Relaxed structures: MgCrF6

Films of MgCrF6 with (11-20) faces were cut to different thicknesses. Each has the bulk's composition, and bare surfaces. The in-plane lattice was held at the bulk's, and all atoms relaxed.

MgCrF6 (P312), spin-polarized, relaxed in PBEsol:
{"group": "P312", "cell": {"a": 4.814, "c": 4.509}, "sites": [["Cr", "1d", "1/3", "2/3", 0.5], ["F", "6l", 0.0333, 0.3526, 0.2625], ["Mg", "1a", 0, 0, 0]]}

The (11-20) surface of MgCrF6 (P312), 4.8 Å film, spin-polarized, relaxed in r2SCAN:
16
Lattice="4.5026 0 0 0 8.283 0 0 0 17.2647" pbc="T T F"
F 1.784 1.118 5.825
F 3.811 2.597 6.697
F 3.629 8.188 7.152
Cr 2.581 1.442 7.294
F 1.597 2.986 7.641
F 0.931 5.894 8.323
F 1.427 0.565 8.399
Mg 4.479 3.44 8.499
Mg 0.024 7.581 8.766
F 3.572 1.752 8.941
F 3.076 4.707 8.866
F 2.906 7.128 9.623
Cr 1.922 5.583 9.971
F 0.874 4.046 10.112
F 0.691 6.738 10.568
F 2.718 5.26 11.44

The (11-20) surface of MgCrF6 (P312), 4.8 Å film, spin-polarized, relaxed in PBEsol:
16
Lattice="4.5085 0 0 0 8.3377 0 0 0 17.2647" pbc="T T F"
F 1.821 1.153 5.826
F 3.844 2.608 6.703
F 3.62 8.257 7.167
Cr 2.594 1.456 7.316
F 1.634 2.999 7.669
F 0.947 5.925 8.304
F 1.396 0.566 8.378
Mg 4.481 3.438 8.494
Mg 0.027 7.607 8.771
F 3.112 4.735 8.886
F 3.561 1.757 8.961
F 2.875 7.167 9.595
Cr 1.915 5.625 9.949
F 0.888 4.088 10.098
F 0.665 6.777 10.562
F 2.688 5.322 11.438

The (11-20) surface of MgCrF6 (P312), 7.2 Å film, spin-polarized, relaxed in r2SCAN:
24
Lattice="4.5026 0 0 0 8.283 0 0 0 19.6715" pbc="T T F"
F 2.235 0.5 6.099
F 1.047 5.518 6.361
F 1.149 2.682 6.687
Mg 0.194 4.314 7.388
Cr 2.236 1.44 7.492
F 3.409 2.71 7.74
F 3.34 0.197 8.329
F 3.293 5.355 8.337
F 1.099 1.213 8.807
F 1.19 4.078 9.057
F 1.169 6.693 9.104
Cr 2.251 5.381 9.836
Mg 0 8.049 9.836
F 3.313 4.078 10.615
F 3.333 6.693 10.568
F 3.404 1.213 10.865
F 1.162 0.197 11.343
F 1.21 5.355 11.335
F 1.094 2.71 11.932
Cr 2.267 1.44 12.179
Mg 4.309 4.314 12.284
F 3.353 2.682 12.984
F 3.455 5.518 13.311
F 2.268 0.5 13.572

The (11-20) surface of MgCrF6 (P312), 7.2 Å film, spin-polarized, relaxed in PBEsol:
24
Lattice="4.5085 0 0 0 8.3377 0 0 0 19.6715" pbc="T T F"
F 2.269 0.526 6.082
F 0.922 5.586 6.284
F 1.203 2.721 6.679
Mg 0.211 4.35 7.37
Cr 2.261 1.456 7.479
F 3.455 2.705 7.728
F 3.339 0.199 8.332
F 3.292 5.357 8.339
F 1.101 1.21 8.768
F 1.195 4.111 9.062
F 1.175 6.717 9.113
Cr 2.254 5.408 9.836
Mg 0 8.095 9.836
F 3.314 4.111 10.61
F 3.334 6.717 10.559
F 3.408 1.21 10.903
F 1.17 0.199 11.34
F 1.216 5.357 11.332
F 1.053 2.705 11.944
Cr 2.247 1.456 12.193
Mg 4.297 4.35 12.302
F 3.306 2.721 12.993
F 3.586 5.586 13.387
F 2.239 0.526 13.59

The (11-20) surface of MgCrF6 (P312), 9.6 Å film, spin-polarized, relaxed in r2SCAN:
32
Lattice="4.5026 0 0 0 8.283 0 0 0 22.0783" pbc="T T F"
F 2.228 0.574 6.075
F 0.89 5.569 6.331
F 1.203 2.75 6.74
Mg 0.19 4.326 7.432
Cr 2.266 1.451 7.508
F 3.45 2.707 7.792
F 3.359 0.163 8.269
F 3.295 5.391 8.37
F 1.116 1.204 8.803
F 1.192 4.136 9.1
F 1.159 6.727 9.151
Cr 2.253 5.435 9.867
Mg 4.464 8.14 9.87
F 3.325 6.736 10.592
F 3.319 1.261 10.718
F 3.334 4.173 10.653
F 1.169 0.032 11.425
F 1.183 5.403 11.36
F 1.177 2.594 11.486
Cr 2.249 1.293 12.211
Mg 0.039 3.999 12.209
F 3.343 2.586 12.928
F 3.31 8.277 12.979
F 3.387 5.345 13.276
F 1.207 1.249 13.708
F 1.143 4.304 13.81
F 1.053 6.849 14.287
Mg 4.313 0.184 14.647
Cr 2.237 5.592 14.571
F 3.3 6.891 15.338
F 3.612 1.427 15.747
F 2.275 4.716 16.003

The (11-20) surface of MgCrF6 (P312), 9.6 Å film, spin-polarized, relaxed in PBEsol:
32
Lattice="4.5085 0 0 0 8.3377 0 0 0 22.0783" pbc="T T F"
F 2.259 0.608 6.032
F 0.905 5.625 6.329
F 1.226 2.774 6.724
Mg 0.212 4.374 7.414
Cr 2.283 1.468 7.474
F 3.474 2.714 7.758
F 3.366 0.174 8.236
F 3.289 5.39 8.375
F 1.124 1.196 8.753
F 1.194 4.167 9.111
F 1.164 6.754 9.155
Cr 2.253 5.463 9.87
Mg 4.465 8.188 9.85
F 3.319 6.775 10.574
F 3.321 1.257 10.71
F 3.333 4.216 10.677
F 1.175 0.047 11.401
F 1.188 5.426 11.369
F 1.19 2.607 11.504
Cr 2.256 1.294 12.208
Mg 0.044 4.019 12.228
F 3.345 2.585 12.923
F 3.315 8.335 12.967
F 3.384 5.365 13.325
F 1.219 1.221 13.704
F 1.143 4.343 13.842
F 1.035 6.883 14.32
Cr 2.225 5.637 14.605
Mg 4.297 0.205 14.664
F 3.283 6.943 15.354
F 3.603 1.456 15.749
F 2.25 4.777 16.046

The (11-20) surface of MgCrF6 (P312), 12.0 Å film, spin-polarized, relaxed in r2SCAN:
40
Lattice="4.5026 0 0 0 8.283 0 0 0 24.4851" pbc="T T F"
F 2.221 0.581 6.096
F 0.894 5.581 6.331
F 1.2 2.76 6.748
Mg 0.186 4.34 7.428
Cr 2.266 1.466 7.523
F 3.448 2.729 7.795
F 3.366 0.186 8.284
F 3.291 5.418 8.366
F 1.121 1.228 8.824
F 1.205 4.156 9.088
F 1.163 6.753 9.167
Cr 2.259 5.447 9.868
Mg 4.467 8.166 9.891
F 3.343 4.175 10.627
F 3.326 6.744 10.591
F 3.333 1.279 10.741
F 1.183 5.396 11.338
F 1.176 0.068 11.457
F 1.184 2.62 11.529
Cr 2.251 1.322 12.243
Mg 0 4.061 12.243
F 3.327 0.068 13.028
F 3.319 2.62 12.956
F 3.32 5.396 13.147
F 1.169 1.279 13.744
F 1.16 4.175 13.858
F 1.176 6.744 13.894
Cr 2.243 5.447 14.617
Mg 0.036 8.166 14.594
F 3.34 6.753 15.318
F 3.297 4.156 15.397
F 3.382 1.228 15.661
F 1.212 5.418 16.119
F 1.136 0.186 16.201
F 1.055 2.729 16.69
Cr 2.237 1.466 16.962
Mg 4.317 4.34 17.057
F 3.302 2.76 17.738
F 3.608 5.581 18.154
F 2.282 0.581 18.389

The (11-20) surface of MgCrF6 (P312), 12.0 Å film, spin-polarized, relaxed in PBEsol:
40
Lattice="4.5085 0 0 0 8.3377 0 0 0 24.4851" pbc="T T F"
F 2.249 0.6 6.065
F 0.899 5.625 6.291
F 1.214 2.774 6.722
Mg 0.202 4.39 7.391
Cr 2.278 1.486 7.491
F 3.464 2.741 7.752
F 3.372 0.21 8.267
F 3.288 5.427 8.351
F 1.129 1.229 8.781
F 1.202 4.193 9.074
F 1.17 6.786 9.157
Cr 2.258 5.478 9.852
Mg 4.474 8.213 9.88
F 3.338 4.216 10.621
F 3.322 6.784 10.564
F 3.33 1.275 10.751
F 1.188 5.418 11.327
F 1.182 0.075 11.439
F 1.183 2.632 11.539
Cr 2.254 1.329 12.243
Mg 0 4.088 12.243
F 3.326 2.632 12.947
F 3.326 0.075 13.046
F 3.32 5.418 13.158
F 1.178 1.275 13.734
F 1.171 4.216 13.864
F 1.186 6.784 13.921
Cr 2.25 5.478 14.633
Mg 0.035 8.213 14.605
F 3.339 6.786 15.328
F 3.306 4.193 15.411
F 3.38 1.229 15.704
F 1.22 5.427 16.134
F 1.136 0.21 16.218
F 1.045 2.741 16.733
Cr 2.23 1.486 16.994
Mg 4.307 4.39 17.095
F 3.294 2.774 17.763
F 3.609 5.625 18.194
F 2.259 0.6 18.42
